V3Ni3As2 (C2)

The starting structure is that of Fe3Ni3P2 (C2), with Fe replaced by V, and P replaced by As.

VASP relaxed the atoms and the lattice in PBE, with PBE PAW potentials (V_pv, Ni_pv, As), a 520 eV cutoff, Gaussian smearing of 0.1 eV and 6×6×6 k-points along the computed cell's own vectors. The spins are collinear and spin–orbit coupling is left out, so no moment has an orbital part. An atom's moment is the part within a sphere round it, so the atoms' moments needn't add up to the cell's.

Computing times, on virtual CPUs of a shared server
Method | k-points | Work | Runs | Total CPU time
PBE (VASP) | 6×6×6 | 1 cell of 16 atoms, relaxed | 6 | 9.2 h
A total includes any relaxation, mostly from another method's geometry, and further runs for band edges, spin states, other properties or references, whose cells and meshes can differ.

The PBE formation energy is against the pure elements, each relaxed by the same method, and has no fitted corrections. In a test on known compounds, such values lay typically 0.05 eV per atom from measured enthalpies, and over 0.18 in one case of ten. It doesn't show whether the crystal is stable against other compounds.

The crystal is monoclinic, C2 (No. 5), with a = 13.059 Å, b = 4.882 Å, c = 9.187 Å, β = 134.3°. These and the sites are of the conventional cell, and the computed one has 16 atoms.

Element | Site | Position | Spin moment in PBE (μB)
V | 4c | 0.1105, 0.7761, 0.0392 | 0.00
V | 4c | 0.0687, 0.2225, 0.1790 | 0.00
V | 4c | 0.0515, 0.0256, 0.6961 | 0.00
Ni | 4c | 0.2127, 0.2499, 0.0677 | 0.00
Ni | 4c | 0.1416, 0.7599, 0.3495 | 0.00
Ni | 4c | 0.1424, 0.4697, 0.5939 | 0.00
As | 4c | 0.4292, 0.0129, 0.2287 | 0.00
As | 4c | 0.2963, 0.4835, 0.3704 | 0.00

Property | Method and value
Net spin moment of the 16-atom cell | PBE gives 0.00 μB
Formation energy | PBE gives −0.280 eV/atom
Volume | PBE gives 13.10 Å³ per atom

In PBE the state given has no atom with a moment of 0.1 μB or more, and no gap or one of under 0.1 eV. Its spins started with sizes of 2.5 μB on V and 1.5 μB on Ni. The crystal was first relaxed from a start with parallel spins, and two other patterns of signs were then tried at that geometry. Both ended with much the same moments as the first. An order that wasn't tried may lie lower. The relaxation kept the symmetry of the atoms and their starting spins. Any distortions of under 0.02 Å were then averaged out.